Computed properties of P3Cl (Cmc21)

P3Cl was modelled from N3Cl (Cmc21) by replacing N by P.

We optimised the atoms and lattice with plane-wave r2SCAN+D3(BJ) in our DFT code, keeping the symmetry. For comparison we relaxed it with rVV10 (our DFT code) and the machine-learned potential SevenNet-l3i5+D3(BJ).

Computing times, on virtual CPUs of a shared AMD EPYC server
Method | k-points | One run
r2SCAN+D3(BJ) (our DFT code) | 4×4×4 | 28 s on 1 CPU
r2SCAN+D3(BJ) (VASP) | 4×4×4 | not given
rVV10 (our DFT code) | 4×4×4 | 18 s on 1 CPU
r2SCAN (VASP) | 4×4×4 | not given
HSE06+D3(BJ) (our DFT code) | 4×4×4 | 75 s on 1 CPU
SevenNet-l3i5+D3(BJ) | n/a | under 1 s on 1 CPU
One run is the wall time to compute the 8-atom cell from scratch, at fixed geometry with those k-points, plus any analysis of its bands, orbitals and charges, which differs between methods. Semilocal runs correct the energies, forces and stresses of HSE06+D3(BJ) (our DFT code) for a coarse k-mesh, and a single run's time leaves them out.

An atom moved by 1.1 Å as the cell relaxed, so its bonds may not be those that it was built with. A machine-learned potential finds that this structure, once disturbed, distorts and gains at least 104 meV per atom. The formation energy's elemental references include orthorhombic P.

data_P3Cl
_symmetry_space_group_name_H-M 'Cmc21'
_symmetry_Int_Tables_number 36
_cell_length_a 5.5
_cell_length_b 13.056
_cell_length_c 4.464
_cell_angle_alpha 90
_cell_angle_beta 90
_cell_angle_gamma 90
loop_
_atom_site_label
_atom_site_fract_x
_atom_site_fract_y
_atom_site_fract_z
P1 0 0.0175 0.5674
P2 0 0.1777 0.4538
P3 0 0.716 0.3367
Cl1 0 0.5962 0.0294

At 0 K, r2SCAN+D3(BJ) finds it unstable, with imaginary vibration at the zone centre (down to 152i cm⁻¹). In r2SCAN+D3(BJ) it is unstable against its elements.

Property | r2SCAN+D3(BJ) | rVV10 | SevenNet-l3i5+D3(BJ)
Formation energy (eV/atom) | 0.064 | 0.006 | 0.098
Volume per atom (Å³) | 20.03 | 21.39 | 19.24
Highest TO phonon at Γ (cm⁻¹) | 486 | 450 | 439

It has no band gap in r2SCAN+D3(BJ). With 5×5×6 k-points in place of 4×4×4, r2SCAN+D3(BJ) gives a formation energy of 0.089 eV/atom.